Relaxed structures: SnSSe

One point defect at a time was put into SnSSe: Se-on-S antisite; Sn-on-Se antisite; Sn vacancy. The perfect cell has 36 atoms. Its lattice was held, and the atoms relaxed.

SnSSe (C2), relaxed in PBEsol:
{"group": "C2", "cell": {"a": 11.822, "b": 5.891, "c": 5.719, "beta": 118.93}, "sites": [["S", "2a", 0, 0.0011, 0], ["S", "2b", 0, 0.499, 0.5], ["Se", "4c", 0.2499, 0.4999, 0.2804], ["Sn", "4c", 0.1234, 0.7501, 0.8735]]}

A neutral Se-on-S antisite in SnSSe (C2), 36-atom cell, relaxed in PBEsol:
36
Lattice="-8.8359 -2.8594 -5.1734 8.8359 -2.8594 -5.1734 0 -11.4377 0" pbc="T T T"
S -1.459 -14.296 -7.767
S 1.464 -11.438 -7.76
S -1.459 -8.58 -7.753
Se 1.316 -5.719 -7.76
S 4.423 -14.284 -7.744
Sn -2.94 -10.012 -6.478
Sn 2.946 -10.011 -6.485
Sn -2.942 -4.282 -6.488
Sn 2.937 -4.258 -6.454
Se -4.42 -14.131 -5.173
Se 7.382 -14.137 -5.161
Se -7.357 -11.608 -5.179
Se -1.465 -11.616 -5.172
Se 4.429 -11.612 -5.18
Se -4.407 -8.404 -5.167
Se 1.479 -8.408 -5.167
Se 7.37 -8.4 -5.175
Se -7.333 -5.931 -5.241
Se -1.454 -5.879 -5.186
Se 4.415 -5.885 -5.173
Se 1.503 -14.085 -5.106
Sn -5.89 -10.005 -3.862
Sn 0.001 -10.009 -3.859
Sn 5.896 -10.004 -3.869
Sn -5.899 -4.32 -3.893
Sn 0.002 -4.272 -3.859
Sn 5.894 -4.296 -3.859
S 1.476 -11.435 -2.574
S -1.48 -8.578 -2.587
S 4.418 -8.578 -2.587
S -4.413 -5.732 -2.602
S 1.476 -5.722 -2.6
S -1.494 -2.859 -2.587
S 4.419 -2.859 -2.587
Sn 0.001 -7.147 -1.315
Sn 0.002 -1.446 -1.315

A neutral Sn-on-Se antisite in SnSSe (C2), 36-atom cell, relaxed in PBEsol:
36
Lattice="-8.8359 -2.8594 -5.1734 8.8359 -2.8594 -5.1734 0 -11.4377 0" pbc="T T T"
S 1.517 -11.468 -7.918
S 1.572 -5.471 -7.855
S -1.488 -14.138 -7.779
S -1.44 -8.574 -7.772
S 4.41 -8.506 -7.657
S 4.556 -14.082 -7.452
Sn 2.912 -10.091 -6.543
Sn -2.971 -9.958 -6.49
Sn -2.868 -4.215 -6.49
Sn 3.075 -4.166 -6.369
Se -1.394 -11.595 -5.347
Se 7.186 -8.446 -5.309
Se 1.357 -14.179 -5.151
Se 7.488 -14.085 -5.173
Sn -7.209 -12.597 -5.226
Se 4.369 -11.643 -5.152
Se 1.543 -8.405 -5.21
Se -7.306 -5.877 -5.243
Se -4.394 -14.082 -5.106
Se -4.39 -8.436 -5.087
Se -1.62 -5.899 -5.063
Se 4.452 -5.854 -5.08
Sn -0.126 -9.883 -3.986
Sn -5.859 -10.229 -3.935
Sn 5.75 -9.938 -3.884
Sn -0.006 -4.405 -3.771
Sn -5.876 -4.308 -3.843
Sn 5.955 -4.231 -3.825
S -1.582 -8.378 -2.841
S 1.405 -11.299 -2.663
S -1.483 -2.821 -2.634
S 4.472 -2.75 -2.618
S 4.303 -8.515 -2.527
S 1.389 -5.751 -2.377
Sn 0.023 -1.437 -1.384
Sn -0.049 -7.385 -1.136

A neutral Sn vacancy in SnSSe (C2), 36-atom cell, relaxed in PBEsol:
35
Lattice="-8.8359 -2.8594 -5.1734 8.8359 -2.8594 -5.1734 0 -11.4377 0" pbc="T T T"
S 1.558 -5.928 -8.063
S -1.402 -13.991 -7.923
S -4.212 -5.6 -7.783
S 4.27 -14.289 -7.699
S 1.34 -11.456 -7.646
S -4.563 -11.367 -7.592
S 4.47 -8.68 -7.646
S -1.526 -8.537 -7.639
Sn 2.761 -4.406 -6.622
Sn -2.576 -4.227 -6.641
Sn -2.989 -10.003 -6.367
Sn 2.835 -9.981 -6.433
Se -0.571 -5.355 -5.513
Se -6.837 -6.046 -5.389
Se 0.725 -3.386 -5.435
Se 7.379 -3.008 -5.408
Se -7.445 -11.354 -5.314
Se 6.953 -8.214 -5.16
Se -1.468 -11.569 -5.056
Se 4.229 -11.594 -5.057
Se 1.381 -8.376 -5.091
Se -4.373 -8.36 -5
Se 4.145 -5.893 -5.038
Se -3.902 -2.771 -5.011
Sn -5.584 -4.365 -3.981
Sn 5.856 -4.381 -3.906
Sn -5.985 -9.926 -3.807
Sn 5.669 -9.919 -3.817
Sn -0.031 -9.973 -3.683
S 1.467 -11.535 -2.58
S -0.788 -3.66 -2.552
S -1.526 -8.462 -2.512
S 0.771 -5.001 -2.511
Sn 0.206 -1.754 -1.301
Sn -0.239 -6.851 -1.202
